Relaxed structures: ZrTiC

In ZrTiC, every Ti atom was replaced by V, Nb or Hf. Each began in the structure of ZrTiC, and the atoms and the lattice relaxed within its symmetry.

ZrTiC (R3m), relaxed in PBEsol (our DFT code):
{"group": "R3m", "cell": {"a": 3.186, "c": 15.096}, "sites": [["C", "3a", 0, 0, 0.5074], ["Ti", "3a", 0, 0, 0.242], ["Zr", "3a", 0, 0, 0.7506]]}

ZrVC (R3m), relaxed in PBE (GPAW):
{"group": "R3m", "cell": {"a": 3.172, "c": 14.418}, "sites": [["C", "3a", 0, 0, 0.4887], ["V", "3a", 0, 0, 0.7588], ["Zr", "3a", 0, 0, 0.2525]]}

ZrVC (R3m), relaxed in r2SCAN (our DFT code):
{"group": "R3m", "cell": {"a": 3.162, "c": 14.411}, "sites": [["C", "3a", 0, 0, 0.513], ["V", "3a", 0, 0, 0.2406], ["Zr", "3a", 0, 0, 0.7464]]}

ZrVC (R3m), relaxed in LDA (SIESTA):
{"group": "R3m", "cell": {"a": 3.122, "c": 14.163}, "sites": [["C", "3a", 0, 0, 0.5119], ["V", "3a", 0, 0, 0.2419], ["Zr", "3a", 0, 0, 0.7462]]}

ZrNbC (R3m), relaxed in PBE (GPAW):
{"group": "R3m", "cell": {"a": 3.237, "c": 15.421}, "sites": [["C", "3a", 0, 0, 0.4956], ["Nb", "3a", 0, 0, 0.7559], ["Zr", "3a", 0, 0, 0.2485]]}

ZrHfC (R3m), relaxed in PBE (GPAW):
{"group": "R3m", "cell": {"a": 3.312, "c": 15.96}, "sites": [["C", "3a", 0, 0, 0.4989], ["Hf", "3a", 0, 0, 0.7554], ["Zr", "3a", 0, 0, 0.2457]]}

ZrHfC (R3m), relaxed in r2SCAN (our DFT code):
{"group": "R3m", "cell": {"a": 3.311, "c": 15.945}, "sites": [["C", "3a", 0, 0, 0.498], ["Hf", "3a", 0, 0, 0.7561], ["Zr", "3a", 0, 0, 0.246]]}

ZrVC (R3m), held on the lattice of ZrTiC, relaxed in PBEsol (our DFT code):
{"group": "R3m", "cell": {"a": 3.186, "c": 15.096}, "sites": [["C", "3a", 0, 0, 0.5107], ["V", "3a", 0, 0, 0.2385], ["Zr", "3a", 0, 0, 0.7507]]}

ZrVC (R3m), held on the lattice of ZrTiC, relaxed in PBE (GPAW):
{"group": "R3m", "cell": {"a": 3.216, "c": 15.235}, "sites": [["C", "3a", 0, 0, 0.4898], ["V", "3a", 0, 0, 0.7615], ["Zr", "3a", 0, 0, 0.2487]]}

ZrVC (R3m), held on the lattice of ZrTiC, relaxed in r2SCAN (our DFT code):
{"group": "R3m", "cell": {"a": 3.218, "c": 15.226}, "sites": [["C", "3a", 0, 0, 0.5118], ["V", "3a", 0, 0, 0.2379], ["Zr", "3a", 0, 0, 0.7503]]}

ZrVC (R3m), held on the lattice of ZrTiC, relaxed in LDA (SIESTA):
{"group": "R3m", "cell": {"a": 3.168, "c": 14.963}, "sites": [["C", "3a", 0, 0, 0.5108], ["V", "3a", 0, 0, 0.2392], ["Zr", "3a", 0, 0, 0.75]]}
